Relaxed structures: TiTaCr4

In TiTaCr4, every Ta atom was replaced by V, Nb or Hf. Each began in the structure of TiTaCr4, and the atoms and the lattice relaxed within its symmetry.

TiTaCr4 (F-43m), relaxed in MS-PBEl (VASP):
{"group": "F-43m", "cell": {"a": 6.831}, "sites": [["Cr", "16e", 0.125, 0.125, 0.625], ["Ta", "4c", 0.25, 0.25, 0.25], ["Ti", "4a", 0, 0, 0]]}

TiTaCr4 (F-43m), relaxed in revTPSS (VASP):
{"group": "F-43m", "cell": {"a": 6.812}, "sites": [["Cr", "16e", 0.125, 0.125, 0.625], ["Ta", "4c", 0.25, 0.25, 0.25], ["Ti", "4a", 0, 0, 0]]}

TiVCr4 (F-43m), relaxed in PBEsol (our DFT code):
{"group": "F-43m", "cell": {"a": 6.703}, "sites": [["Cr", "16e", 0.1248, 0.1248, 0.3752], ["Ti", "4a", 0, 0, 0], ["V", "4d", 0.25, 0.25, 0.75]]}

TiVCr4 (F-43m), relaxed in LDA (GPAW):
{"group": "F-43m", "cell": {"a": 6.64}, "sites": [["Cr", "16e", 0.1248, 0.1248, 0.3752], ["Ti", "4a", 0, 0, 0], ["V", "4d", 0.25, 0.25, 0.75]]}

TiVCr4 (F-43m), relaxed in MS-PBEl (VASP):
{"group": "F-43m", "cell": {"a": 6.722}, "sites": [["Cr", "16e", 0.1248, 0.1248, 0.6248], ["Ti", "4a", 0, 0, 0], ["V", "4c", 0.25, 0.25, 0.25]]}

TiVCr4 (F-43m), relaxed in revTPSS (VASP):
{"group": "F-43m", "cell": {"a": 6.697}, "sites": [["Cr", "16e", 0.1248, 0.1248, 0.3752], ["Ti", "4a", 0, 0, 0], ["V", "4d", 0.25, 0.25, 0.75]]}

TiVCr4 (F-43m), relaxed in HSE06 (our DFT code):
{"group": "F-43m", "cell": {"a": 6.692}, "sites": [["Cr", "16e", 0.1248, 0.1248, 0.3752], ["Ti", "4a", 0, 0, 0], ["V", "4d", 0.25, 0.25, 0.75]]}

TiNbCr4 (F-43m), relaxed in MS-PBEl (VASP):
{"group": "F-43m", "cell": {"a": 6.843}, "sites": [["Cr", "16e", 0.125, 0.125, 0.375], ["Nb", "4d", 0.25, 0.25, 0.75], ["Ti", "4a", 0, 0, 0]]}

TiNbCr4 (F-43m), relaxed in revTPSS (VASP):
{"group": "F-43m", "cell": {"a": 6.822}, "sites": [["Cr", "16e", 0.125, 0.125, 0.625], ["Nb", "4c", 0.25, 0.25, 0.25], ["Ti", "4a", 0, 0, 0]]}

TiHfCr4 (F-43m), relaxed in LDA (GPAW):
{"group": "F-43m", "cell": {"a": 6.829}, "sites": [["Cr", "16e", 0.1252, 0.1252, 0.3748], ["Hf", "4d", 0.25, 0.25, 0.75], ["Ti", "4a", 0, 0, 0]]}

TiHfCr4 (F-43m), relaxed in revTPSS (VASP):
{"group": "F-43m", "cell": {"a": 6.891}, "sites": [["Cr", "16e", 0.1252, 0.1252, 0.6252], ["Hf", "4c", 0.25, 0.25, 0.25], ["Ti", "4a", 0, 0, 0]]}

TiHfCr4 (F-43m), relaxed in HSE06 (our DFT code):
{"group": "F-43m", "cell": {"a": 6.907}, "sites": [["Cr", "16e", 0.1252, 0.1252, 0.6252], ["Hf", "4c", 0.25, 0.25, 0.25], ["Ti", "4a", 0, 0, 0]]}

TiVCr4 (F-43m), held on the lattice of TiTaCr4, relaxed in r2SCAN (our DFT code):
{"group": "F-43m", "cell": {"a": 6.856}, "sites": [["Cr", "16e", 0.1249, 0.1249, 0.6249], ["Ti", "4a", 0, 0, 0], ["V", "4c", 0.25, 0.25, 0.25]]}

TiVCr4 (F-43m), held on the lattice of TiTaCr4, relaxed in PBEsol (our DFT code):
{"group": "F-43m", "cell": {"a": 6.816}, "sites": [["Cr", "16e", 0.1249, 0.1249, 0.6249], ["Ti", "4a", 0, 0, 0], ["V", "4c", 0.25, 0.25, 0.25]]}

TiVCr4 (F-43m), held on the lattice of TiTaCr4, relaxed in LDA (GPAW):
{"group": "F-43m", "cell": {"a": 6.754}, "sites": [["Cr", "16e", 0.1248, 0.1248, 0.3752], ["Ti", "4a", 0, 0, 0], ["V", "4d", 0.25, 0.25, 0.75]]}

TiVCr4 (F-43m), held on the lattice of TiTaCr4, relaxed in MS-PBEl (VASP):
{"group": "F-43m", "cell": {"a": 6.831}, "sites": [["Cr", "16e", 0.1248, 0.1248, 0.6248], ["Ti", "4a", 0, 0, 0], ["V", "4c", 0.25, 0.25, 0.25]]}

TiVCr4 (F-43m), held on the lattice of TiTaCr4, relaxed in revTPSS (VASP):
{"group": "F-43m", "cell": {"a": 6.812}, "sites": [["Cr", "16e", 0.1248, 0.1248, 0.3752], ["Ti", "4a", 0, 0, 0], ["V", "4d", 0.25, 0.25, 0.75]]}

TiVCr4 (F-43m), held on the lattice of TiTaCr4, relaxed in HSE06 (our DFT code):
{"group": "F-43m", "cell": {"a": 6.816}, "sites": [["Cr", "16e", 0.1248, 0.1248, 0.6248], ["Ti", "4a", 0, 0, 0], ["V", "4c", 0.25, 0.25, 0.25]]}
